Relaxed structures from a DFT study of Cl on N's site in AlN (P63mc)

They can include metastable forms and reference structures, such as a clean host or a free molecule. Learned potentials proposed many of the starting structures, and made any amorphous part.

A periodic cell (Al32ClN31, charge +2), relaxed in DD-RSH-CAM:
64
Lattice="7.7677 2.6908 -4.9791 -1.5535 8.0724 -4.9791 7.7677 2.6908 4.9791" pbc="T T T"
N 4.646 9.85 -8.048
N 7.793 9.841 -8.047
Al 6.215 8.974 -7.449
Al 7.77 4.484 -5.574
N 4.669 6.275 -5.551
N 7.766 6.314 -5.618
N 3.113 8.966 -5.565
N 6.217 8.972 -5.56
N 9.326 8.968 -5.566
N 10.88 11.659 -5.566
Al 4.658 4.487 -4.98
Al 0.011 7.173 -4.98
Al 3.115 7.173 -4.967
Al 6.213 7.179 -4.98
Al 9.317 7.178 -4.978
Al 4.664 9.834 -4.958
Al 7.771 9.828 -4.951
Al 10.875 9.868 -4.976
Al 12.426 12.563 -4.979
N 1.559 4.485 -3.084
N 4.624 4.483 -3.066
Cl 7.77 4.484 -3.14
N 10.912 4.479 -3.067
N 3.112 7.174 -3.069
N 6.201 7.211 -3.067
N 9.329 7.199 -3.067
N 12.4 7.189 -3.073
N 7.778 9.843 -3.072
N 4.663 9.866 -3.085
N 10.884 9.864 -3.081
N 13.957 9.887 -3.073
Al 3.065 3.58 -2.474
Al -0.012 3.667 -2.537
Al 1.588 6.245 -2.48
Al 4.658 6.283 -2.473
Al 10.872 6.28 -2.47
Al 3.155 8.958 -2.48
Al 6.199 9.013 -2.474
Al 9.358 8.998 -2.48
Al 12.423 8.974 -2.47
Al 10.87 11.618 -2.479
Al 5.918 3.424 -2.344
Al 9.622 3.416 -2.342
Al 7.763 6.618 -2.343
N 1.589 0.878 -0.639
N 3.099 3.582 -0.578
N 4.66 6.281 -0.584
N 10.875 6.277 -0.581
N 13.951 6.265 -0.639
N 6.217 8.981 -0.579
N 9.329 8.969 -0.586
N 6.202 3.587 -0.533
N 9.334 3.582 -0.529
N 7.764 6.292 -0.532
Al 3.115 1.788 -0.001
Al 4.623 4.509 0.031
Al 7.766 4.487 0.05
Al 10.911 4.503 0.029
Al 6.177 7.198 0.031
Al 9.352 7.192 0.022
N 10.901 4.489 1.907
N 7.765 4.489 2.007
Al 6.141 3.562 2.441
Al 9.387 3.55 2.443

A periodic cell (Al32ClN31), relaxed in DD-RSH-CAM:
64
Lattice="7.7677 2.6908 -4.9791 -1.5535 8.0724 -4.9791 7.7677 2.6908 4.9791" pbc="T T T"
N 4.68 9.933 -8.011
N 7.79 9.902 -8.015
Al 3.14 8.982 -7.435
Al 6.218 9.018 -7.429
N 7.769 6.37 -5.744
N 4.679 6.279 -5.527
N 3.117 8.954 -5.542
N 6.222 8.973 -5.535
N 9.348 8.956 -5.536
N 10.91 11.661 -5.536
Al 4.703 4.476 -4.974
Al 0.024 7.211 -4.98
Al 6.252 7.161 -4.974
Al 9.29 7.151 -4.974
Al 12.444 12.614 -4.974
Al 3.126 7.176 -4.944
Al 4.653 9.805 -4.92
Al 7.794 9.806 -4.928
Al 10.879 9.876 -4.942
Cl 7.803 4.479 -3.759
N 1.624 4.532 -3.062
N 12.351 7.212 -3.058
N 4.665 9.799 -3.061
N 7.783 9.8 -3.068
N 13.922 9.932 -3.059
N 4.711 4.478 -3.036
N 10.864 4.465 -3.036
N 9.283 7.143 -3.032
N 3.133 7.172 -3.046
N 6.254 7.152 -3.036
N 10.87 9.88 -3.046
Al 3.134 3.601 -2.455
Al 1.585 6.295 -2.45
Al 4.689 6.273 -2.46
Al 3.119 8.951 -2.45
Al 6.226 8.957 -2.455
Al 9.336 8.951 -2.456
Al 10.845 6.268 -2.45
Al 12.418 8.987 -2.445
Al 6.192 3.592 -2.256
Al 9.381 3.564 -2.279
Al 7.762 6.314 -2.259
Al 0.014 1.798 -0.918
N 1.648 0.853 -0.768
N 13.915 6.249 -0.765
N 3.083 3.577 -0.56
N 4.663 6.288 -0.562
N 10.886 6.287 -0.556
N 6.222 9.012 -0.56
N 9.349 8.985 -0.564
N 6.118 3.539 -0.36
N 9.421 3.542 -0.388
N 7.772 6.4 -0.364
Al 7.767 4.495 -0.192
Al 3.098 1.772 -0.001
Al 4.587 4.509 0.059
Al 10.95 4.51 0.051
Al 6.167 7.243 0.058
Al 9.38 7.229 0.058
N 10.95 4.522 1.912
N 7.774 4.493 2.032
Al 6.115 3.539 2.33
Al 9.435 3.534 2.336
Al 7.771 6.406 2.331

A periodic cell (Al32ClN31, charge -1, net moment 1 μB), relaxed in DD-RSH-CAM:
64
Lattice="7.7677 2.6908 -4.9791 -1.5535 8.0724 -4.9791 7.7677 2.6908 4.9791" pbc="T T T"
N 4.654 9.962 -8.003
N 7.77 9.955 -7.999
Al 3.126 8.992 -7.439
Al 6.201 9.048 -7.431
N 7.747 6.369 -5.763
N 3.104 8.942 -5.553
N 4.662 6.278 -5.528
N 6.205 8.963 -5.537
N 9.329 8.957 -5.544
N 10.889 11.662 -5.532
Al 6.242 7.15 -4.963
Al 9.265 7.149 -4.978
Al 0.003 7.229 -4.966
Al 12.423 12.626 -4.969
Al 3.11 7.17 -4.941
Al 4.638 9.786 -4.913
Al 7.773 9.793 -4.926
Al 10.855 9.875 -4.942
Cl 7.763 4.458 -3.797
N 1.592 4.548 -3.061
N 4.657 4.473 -3.057
N 10.912 4.456 -3.077
N 9.259 7.168 -3.062
N 4.67 9.773 -3.055
N 7.763 9.787 -3.064
N 13.888 9.952 -3.057
N 6.264 7.133 -3.034
N 3.13 7.161 -3.043
N 12.307 7.213 -3.047
N 10.846 9.889 -3.047
Al 3.101 3.608 -2.464
Al 1.558 6.318 -2.454
Al 4.704 6.254 -2.458
Al 3.119 8.941 -2.454
Al 9.313 8.944 -2.458
Al 10.775 6.24 -2.448
Al 6.226 8.926 -2.446
Al 12.391 8.989 -2.445
Al 9.363 3.697 -2.252
Al 6.16 3.656 -2.228
Al 7.793 6.179 -2.238
Al -0.012 1.794 -0.939
N 1.633 0.851 -0.792
N 13.881 6.24 -0.796
N 3.061 3.576 -0.572
N 4.637 6.286 -0.555
N 9.327 8.987 -0.558
N 10.864 6.288 -0.55
N 6.203 9.017 -0.548
N 6.084 3.517 -0.305
N 9.396 3.521 -0.339
N 7.743 6.404 -0.325
Al 7.74 4.499 -0.208
Al 3.086 1.768 -0.014
Al 12.45 7.162 -0.004
Al 4.555 4.505 0.074
Al 10.922 4.512 0.054
Al 6.144 7.244 0.057
Al 9.354 7.225 0.057
N 10.929 4.526 1.913
N 7.747 4.494 2.033
Al 6.084 3.527 2.297
Al 9.408 3.528 2.307
Al 7.74 6.411 2.31

A periodic cell (Al32ClN31, charge -2, net moment 2 μB), relaxed in DD-RSH-CAM:
64
Lattice="7.7677 2.6908 -4.9791 -1.5535 8.0724 -4.9791 7.7677 2.6908 4.9791" pbc="T T T"
N 4.627 9.934 -8.043
N 7.807 9.902 -8.04
Al 3.126 8.994 -7.441
Al 6.2 9.107 -7.424
N 7.748 6.383 -5.786
N 4.664 6.276 -5.529
N 3.105 8.944 -5.548
N 6.203 8.966 -5.528
N 9.327 8.958 -5.545
N 10.887 11.66 -5.545
Al 4.693 4.467 -4.973
Al 9.257 7.148 -4.98
Al 0.011 7.222 -4.981
Al 6.245 7.154 -4.973
Al 12.42 12.625 -4.98
Al 3.119 7.168 -4.935
Al 4.64 9.799 -4.913
Al 7.769 9.798 -4.922
Al 10.849 9.88 -4.944
Cl 7.773 4.481 -3.822
N 10.863 4.432 -3.062
N 1.624 4.537 -3.054
N 4.695 4.454 -3.052
N 6.257 7.161 -3.052
N 9.245 7.169 -3.064
N 4.65 9.778 -3.054
N 7.759 9.786 -3.06
N 3.149 7.151 -3.04
N 12.283 7.215 -3.042
N 10.837 9.888 -3.047
N 13.875 9.971 -3.041
Al 3.135 3.606 -2.457
Al 1.575 6.305 -2.46
Al 3.094 8.936 -2.461
Al 6.212 8.935 -2.456
Al 9.309 8.94 -2.462
Al 4.742 6.231 -2.449
Al 10.748 6.221 -2.445
Al 12.386 8.993 -2.444
Al 6.288 3.644 -2.215
Al 9.239 3.634 -2.219
Al 7.755 6.187 -2.215
Al -0.011 1.799 -0.956
N 1.636 0.848 -0.81
N 13.88 6.242 -0.808
N 3.059 3.574 -0.562
N 6.201 9.017 -0.562
N 9.342 8.983 -0.569
N 4.633 6.294 -0.544
N 10.871 6.288 -0.549
N 6.075 3.531 -0.266
N 9.421 3.53 -0.275
Al 7.746 4.496 -0.255
N 7.747 6.426 -0.267
Al 3.072 1.76 -0.002
Al 4.553 4.51 0.077
Al 10.934 4.516 0.057
Al 9.368 7.226 0.066
Al 6.138 7.255 0.077
N 10.939 4.532 1.919
N 7.742 4.499 2.044
Al 6.077 3.539 2.277
Al 9.406 3.538 2.274
Al 7.741 6.421 2.278

A periodic cell (Al32ClN31, charge -3, net moment 1 μB), relaxed in DD-RSH-CAM:
64
Lattice="7.7677 2.6908 -4.9791 -1.5535 8.0724 -4.9791 7.7677 2.6908 4.9791" pbc="T T T"
N 4.623 9.937 -8.05
N 7.807 9.926 -8.042
Al 3.131 8.997 -7.45
Al 6.205 9.132 -7.421
N 7.748 6.383 -5.799
N 3.119 8.928 -5.566
N 9.324 8.976 -5.565
N 4.673 6.277 -5.524
N 6.207 8.96 -5.524
N 10.879 11.662 -5.549
Al 4.708 4.466 -4.974
Al 6.257 7.147 -4.961
Al 0.012 7.233 -4.976
Al 9.257 7.163 -5.005
Al 12.418 12.631 -4.988
Al 3.125 7.16 -4.935
Al 4.642 9.781 -4.898
Al 7.765 9.8 -4.923
Al 10.845 9.884 -4.948
Cl 7.721 4.448 -3.837
N 10.931 4.412 -3.118
N 9.253 7.23 -3.124
N 7.759 9.785 -3.057
N 10.838 9.9 -3.052
N 4.7 4.45 -3.048
N 1.621 4.548 -3.049
N 3.167 7.137 -3.042
N 6.285 7.139 -3.041
N 12.244 7.214 -3.017
N 4.675 9.751 -3.044
N 13.861 9.983 -3.034
Al 3.136 3.614 -2.467
Al 1.57 6.324 -2.473
Al 3.114 8.926 -2.469
Al 9.314 8.952 -2.471
Al 4.771 6.217 -2.439
Al 10.641 6.161 -2.416
Al 6.232 8.912 -2.45
Al 12.378 8.987 -2.44
Al 6.285 3.644 -2.182
Al 9.249 3.766 -2.203
Al 7.864 6.131 -2.206
Al -0.015 1.795 -0.969
N 1.641 0.849 -0.825
N 13.873 6.232 -0.835
N 3.053 3.576 -0.58
N 6.203 9.015 -0.556
N 9.343 8.979 -0.571
N 4.627 6.29 -0.535
N 10.887 6.302 -0.514
Al 7.722 4.491 -0.278
N 6.041 3.513 -0.183
N 9.406 3.529 -0.226
N 7.735 6.424 -0.221
Al 3.088 1.757 -0.026
Al 4.524 4.505 0.109
Al 10.922 4.526 0.059
Al 9.366 7.218 0.071
Al 6.133 7.254 0.084
N 10.942 4.535 1.922
N 7.732 4.501 2.053
Al 6.055 3.531 2.238
Al 9.395 3.543 2.245
Al 7.732 6.421 2.255

A periodic cell (Al32ClN31, charge -4, net moment 2 μB), relaxed in DD-RSH-CAM:
64
Lattice="7.7677 2.6908 -4.9791 -1.5535 8.0724 -4.9791 7.7677 2.6908 4.9791" pbc="T T T"
N 7.815 9.821 -8.186
N 4.673 9.961 -8.024
Al 3.157 8.998 -7.478
Al 6.242 9.131 -7.428
N 7.76 6.402 -5.71
N 3.164 8.911 -5.604
N 4.687 6.268 -5.537
N 6.217 8.972 -5.523
N 9.317 8.967 -5.506
N 10.902 11.664 -5.496
Al 6.249 7.17 -4.965
Al 9.276 7.155 -4.96
Al 3.142 7.161 -4.947
Al 4.644 9.805 -4.899
Al 7.751 9.855 -4.871
Al 10.853 9.883 -4.944
Al 12.427 12.616 -4.949
Cl 7.9 4.407 -3.776
N 4.689 4.475 -3.072
N 3.177 7.141 -3.054
N 9.255 7.125 -3.056
N 6.241 7.154 -3.064
N 10.858 9.872 -3.057
N 1.608 4.555 -3.038
N 12.284 7.211 -3.026
N 7.773 9.692 -2.984
N 4.654 9.777 -3.033
N 13.889 9.979 -3.03
Al 3.134 3.619 -2.491
Al 9.334 8.902 -2.465
Al 9.585 3.552 -2.356
Al 4.748 6.228 -2.442
Al 10.742 6.157 -2.442
Al 1.568 6.361 -2.439
Al 3.05 8.928 -2.437
Al 6.205 8.918 -2.448
Al 12.404 8.986 -2.446
Al 6.247 3.687 -2.234
Al 7.723 6.183 -2.245
N 1.664 0.836 -0.856
Al 0.001 1.796 -0.898
N 13.878 6.227 -0.737
N 3.067 3.621 -0.614
N 6.187 8.992 -0.571
N 9.389 8.959 -0.587
Al 7.81 4.449 -0.471
N 4.643 6.288 -0.537
N 10.876 6.288 -0.533
N 6.069 3.515 -0.294
N 7.763 6.421 -0.31
Al 3.132 1.777 -0.16
Al 7.798 9.884 -0.101
Al 10.807 4.455 0.005
Al 12.452 7.147 0.009
Al 4.567 4.492 0.09
Al 6.165 7.239 0.085
Al 9.367 7.216 0.078
N 9.217 3.582 0.339
N 3.256 1.82 1.674
N 10.995 4.557 1.947
Al 9.355 3.557 2.191
N 7.647 4.561 2.234
Al 6.083 3.548 2.34
Al 7.737 6.415 2.352

A periodic cell (Al32ClN31, charge +1, net moment 1 μB), relaxed in DD-RSH-CAM:
64
Lattice="7.7677 2.6908 -4.9791 -1.5535 8.0724 -4.9791 7.7677 2.6908 4.9791" pbc="T T T"
N 4.631 9.849 -8.039
N 7.785 9.844 -8.047
Al 6.205 8.973 -7.457
N 4.659 6.268 -5.571
N 7.768 6.311 -5.634
N 3.125 8.965 -5.56
N 6.222 8.968 -5.573
N 9.323 8.962 -5.579
N 10.872 11.655 -5.557
Al 7.77 4.487 -5.52
Al 3.127 7.176 -4.957
Al 6.205 7.167 -4.996
Al 9.33 7.166 -4.995
Al 7.773 9.845 -4.975
Al 10.862 9.857 -4.963
Al 12.41 12.566 -4.965
Al 4.68 9.825 -4.94
N 1.555 4.484 -3.081
N 4.621 4.475 -3.072
Cl 7.763 4.54 -3.12
N 10.935 4.466 -3.075
N 3.112 7.171 -3.059
N 6.15 7.17 -3.121
N 9.384 7.158 -3.124
N 12.42 7.174 -3.076
N 4.7 9.847 -3.063
N 10.849 9.844 -3.069
N 7.779 9.917 -3.124
N 13.944 9.884 -3.068
Al 3.068 3.58 -2.483
Al 1.584 6.249 -2.488
Al 4.655 6.275 -2.477
Al 10.883 6.269 -2.485
Al 3.178 8.95 -2.472
Al 9.271 8.955 -2.455
Al 12.402 8.964 -2.48
Al 10.858 11.605 -2.476
Al 9.609 3.434 -2.371
Al 6.288 8.966 -2.446
Al 5.926 3.429 -2.345
Al 7.765 6.834 -2.282
N 1.589 0.879 -0.632
N 3.117 3.571 -0.597
N 9.334 3.592 -0.562
N 4.657 6.277 -0.579
N 10.872 6.277 -0.587
N 13.95 6.268 -0.628
N 6.205 3.574 -0.531
N 7.759 6.269 -0.494
N 6.189 8.999 -0.531
N 9.352 8.987 -0.542
Al 3.128 1.784 -0.004
Al 4.633 4.5 0.03
Al 7.769 4.479 0.046
Al 10.9 4.501 0.021
Al 6.182 7.199 0.035
Al 9.339 7.194 0.021
Al 12.419 7.181 -0.006
Al 7.777 9.852 0
N 10.9 4.495 1.902
N 7.764 4.487 1.996
Al 6.165 3.549 2.449
Al 9.379 3.575 2.441
Al 7.747 6.343 2.43

A periodic cell (Al32ClN31, charge -2), relaxed in DD-RSH-CAM:
64
Lattice="7.7677 2.6908 -4.9791 -1.5535 8.0724 -4.9791 7.7677 2.6908 4.9791" pbc="T T T"
N 4.643 9.944 -8.014
N 7.766 9.979 -8.002
Al 3.126 8.992 -7.448
Al 6.205 9.066 -7.43
N 7.746 6.374 -5.775
N 3.113 8.925 -5.57
N 9.327 8.979 -5.567
N 4.673 6.278 -5.519
N 6.206 8.959 -5.532
N 10.882 11.663 -5.538
Al 4.702 4.468 -4.974
Al 0.002 7.242 -4.957
Al 9.264 7.171 -5.007
Al 12.42 12.628 -4.978
Al 6.256 7.143 -4.947
Al 3.115 7.16 -4.941
Al 4.633 9.767 -4.895
Al 7.769 9.802 -4.933
Al 10.851 9.879 -4.948
Cl 7.696 4.43 -3.817
N 10.971 4.43 -3.128
N 1.59 4.558 -3.057
N 9.279 7.252 -3.129
N 7.762 9.795 -3.065
N 10.851 9.901 -3.052
N 13.877 9.959 -3.051
N 4.688 4.463 -3.034
N 3.149 7.146 -3.047
N 6.301 7.103 -3.013
N 12.266 7.211 -3.022
N 4.693 9.744 -3.044
Al 3.109 3.617 -2.474
Al 4.726 6.243 -2.451
Al 1.55 6.342 -2.468
Al 3.131 8.929 -2.462
Al 9.318 8.969 -2.468
Al 10.675 6.184 -2.422
Al 6.248 8.903 -2.44
Al 12.384 8.981 -2.438
Al 6.188 3.617 -2.185
Al 9.338 3.843 -2.238
Al 7.95 6.143 -2.233
Al -0.019 1.792 -0.952
N 1.632 0.855 -0.803
N 13.873 6.229 -0.823
N 3.05 3.577 -0.589
N 9.326 8.985 -0.56
N 4.633 6.28 -0.548
N 10.884 6.307 -0.508
N 6.206 9.014 -0.543
N 9.382 3.525 -0.305
N 7.729 6.397 -0.296
N 6.039 3.498 -0.226
Al 7.716 4.483 -0.237
Al 3.098 1.764 -0.031
Al 4.521 4.498 0.107
Al 10.909 4.521 0.051
Al 6.139 7.241 0.061
Al 9.35 7.216 0.062
N 10.929 4.529 1.914
N 7.734 4.496 2.043
Al 6.06 3.519 2.263
Al 9.394 3.538 2.285
Al 7.732 6.41 2.292

A periodic cell (Al32ClN31, charge -4), relaxed in DD-RSH-CAM:
64
Lattice="7.7677 2.6908 -4.9791 -1.5535 8.0724 -4.9791 7.7677 2.6908 4.9791" pbc="T T T"
N 7.794 9.865 -8.115
N 4.71 10.022 -7.975
Al 3.163 9.012 -7.492
Al 6.234 9.094 -7.432
N 7.756 6.409 -5.701
N 4.684 6.261 -5.552
N 3.159 8.913 -5.612
N 6.217 8.988 -5.539
N 9.327 8.952 -5.475
N 11.008 11.646 -5.396
Al 6.237 7.181 -4.976
Al 9.28 7.145 -4.947
Al 3.145 7.166 -4.938
Al 4.633 9.805 -4.894
Al 10.876 9.868 -4.922
Al 12.472 12.633 -4.903
Al 7.76 9.807 -4.83
Cl 7.947 4.419 -3.778
N 4.615 4.473 -3.125
N 1.577 4.567 -3.054
N 3.189 7.14 -3.053
N 6.216 7.194 -3.091
N 9.232 7.098 -3.035
N 12.312 7.217 -3.05
N 7.767 9.68 -2.964
N 4.629 9.787 -3.023
N 10.853 9.861 -3.036
N 13.893 9.973 -3.045
Al 3.094 3.611 -2.519
Al 10.779 6.203 -2.488
Al 12.404 8.987 -2.452
Al 4.754 6.216 -2.449
Al 1.582 6.394 -2.409
Al 2.983 8.917 -2.355
Al 6.182 8.935 -2.429
Al 9.323 8.889 -2.439
Al 9.726 3.555 -2.324
Al 6.169 3.79 -2.268
Al 7.612 6.158 -2.282
N 1.665 0.832 -0.861
Al 0.005 1.8 -0.895
N 13.882 6.229 -0.72
N 3.071 3.631 -0.641
N 10.85 6.242 -0.585
N 9.382 8.96 -0.561
Al 7.823 4.452 -0.47
N 4.65 6.276 -0.535
N 6.218 8.998 -0.545
N 6.102 3.509 -0.351
N 7.765 6.398 -0.361
Al 3.129 1.789 -0.181
Al 10.84 4.361 -0.054
Al 7.808 9.901 -0.062
Al 12.42 7.128 -0.022
Al 4.591 4.484 0.062
Al 6.172 7.228 0.066
Al 9.361 7.199 0.058
N 9.196 3.537 0.317
N 3.243 1.881 1.639
N 10.98 4.543 1.925
Al 9.348 3.549 2.183
N 7.649 4.566 2.234
Al 6.09 3.541 2.369
Al 7.736 6.418 2.373

A periodic cell (Al32ClN31, charge -1, atomic moments summing to 0.3 μB), relaxed in r2SCAN:
64
Lattice="7.7677 2.6908 -4.9791 -1.5535 8.0724 -4.9791 7.7677 2.6908 4.9791" pbc="T T T"
N 7.811 9.857 -8.059
N 4.64 9.934 -8.041
Al 3.129 8.993 -7.435
Al 6.2 9.079 -7.428
N 7.75 6.383 -5.776
N 4.66 6.276 -5.527
N 3.094 8.956 -5.537
N 6.201 8.973 -5.532
N 9.328 8.953 -5.532
N 10.892 11.658 -5.542
Al 4.696 4.473 -4.96
Al 9.259 7.144 -4.968
Al 0.012 7.208 -4.994
Al 6.237 7.163 -4.983
Al 12.422 12.621 -4.976
Al 3.113 7.176 -4.938
Al 4.636 9.809 -4.923
Al 7.768 9.808 -4.927
Al 10.856 9.879 -4.941
Cl 7.787 4.501 -3.798
N 1.644 4.525 -3.054
N 6.228 7.178 -3.06
N 12.305 7.217 -3.056
N 4.625 9.798 -3.06
N 7.756 9.796 -3.066
N 10.794 4.439 -3.022
N 4.731 4.461 -3.034
N 9.229 7.126 -3.024
N 3.132 7.163 -3.041
N 10.838 9.882 -3.044
N 13.885 9.955 -3.047
Al 1.582 6.286 -2.453
Al 4.706 6.253 -2.459
Al 10.8 6.25 -2.454
Al 3.07 8.946 -2.453
Al 9.307 8.937 -2.459
Al 6.193 8.958 -2.464
Al 3.156 3.601 -2.446
Al 12.391 8.995 -2.442
Al 9.235 3.508 -2.247
Al 6.326 3.627 -2.233
Al 7.68 6.269 -2.225
Al -0.006 1.804 -0.945
N 1.631 0.852 -0.793
N 13.892 6.252 -0.785
N 4.643 6.296 -0.556
N 10.876 6.289 -0.561
N 6.2 9.017 -0.573
N 9.343 8.986 -0.574
N 3.06 3.572 -0.548
N 6.095 3.546 -0.318
N 9.416 3.554 -0.331
N 7.764 6.423 -0.299
Al 7.744 4.499 -0.199
Al 3.062 1.763 0.014
Al 4.565 4.514 0.055
Al 10.943 4.517 0.052
Al 9.382 7.236 0.066
Al 6.143 7.258 0.072
N 10.943 4.53 1.916
N 7.749 4.499 2.02
Al 6.086 3.546 2.302
Al 9.416 3.542 2.298
Al 7.755 6.423 2.288
